Relaxed structures: MnFeCoNi5

Biaxial strain was applied to MnFeCoNi5 in the (001) plane. Positive strain is tensile. Indices refer to the conventional cell of the ordered crystal (Pmm2). On the tetragonal axes of the simpler crystal in which Co and Ni aren't told apart, (001) is of the type {001}. The atoms and the rest of the lattice relaxed, so that the only stress is the imposed one.

MnFeCoNi5 (Pmm2), -0.5% biaxial strain in the (001) plane, spin-polarized, relaxed in PBEsol (VASP):
{"group": "Pmm2", "cell": {"a": 3.461, "b": 3.513, "c": 7.012}, "sites": [["Co", "1c", 0.5, 0, 0.2554], ["Fe", "1a", 0, 0, 0.4971], ["Mn", "1a", 0, 0, 0.0005], ["Ni", "1b", 0, 0.5, 0.2532], ["Ni", "1b", 0, 0.5, 0.7468], ["Ni", "1c", 0.5, 0, 0.7469], ["Ni", "1d", 0.5, 0.5, 0.0001], ["Ni", "1d", 0.5, 0.5, 0.4999]]}

MnFeCoNi5 (Pmm2), +0.5% biaxial strain in the (001) plane, spin-polarized, relaxed in PBEsol (VASP):
{"group": "Pmm2", "cell": {"a": 3.495, "b": 3.548, "c": 6.929}, "sites": [["Co", "1c", 0.5, 0, 0.2556], ["Fe", "1a", 0, 0, 0.4968], ["Mn", "1a", 0, 0, 0.0007], ["Ni", "1b", 0, 0.5, 0.2534], ["Ni", "1b", 0, 0.5, 0.7467], ["Ni", "1c", 0.5, 0, 0.7468], ["Ni", "1d", 0.5, 0.5, 0.0003], ["Ni", "1d", 0.5, 0.5, 0.4998]]}

MnFeCoNi5 (Pmm2), +1% biaxial strain in the (001) plane, spin-polarized, relaxed in PBEsol (VASP):
{"group": "Pmm2", "cell": {"a": 3.513, "b": 3.566, "c": 6.886}, "sites": [["Co", "1c", 0.5, 0, 0.2557], ["Fe", "1a", 0, 0, 0.4967], ["Mn", "1a", 0, 0, 0.0007], ["Ni", "1b", 0, 0.5, 0.2534], ["Ni", "1b", 0, 0.5, 0.7467], ["Ni", "1c", 0.5, 0, 0.7468], ["Ni", "1d", 0.5, 0.5, 0.0003], ["Ni", "1d", 0.5, 0.5, 0.4997]]}

MnFeCoNi5 (Pmm2), +1% biaxial strain in the (001) plane, other dimensions held, spin-polarized, relaxed in PBEsol (VASP):
{"group": "Pmm2", "cell": {"a": 3.513, "b": 3.566, "c": 6.97}, "sites": [["Co", "1c", 0.5, 0, 0.2561], ["Fe", "1a", 0, 0, 0.4969], ["Mn", "1a", 0, 0, 0.0005], ["Ni", "1b", 0, 0.5, 0.2535], ["Ni", "1b", 0, 0.5, 0.7465], ["Ni", "1c", 0.5, 0, 0.7465], ["Ni", "1d", 0.5, 0.5, 0.0003], ["Ni", "1d", 0.5, 0.5, 0.4998]]}
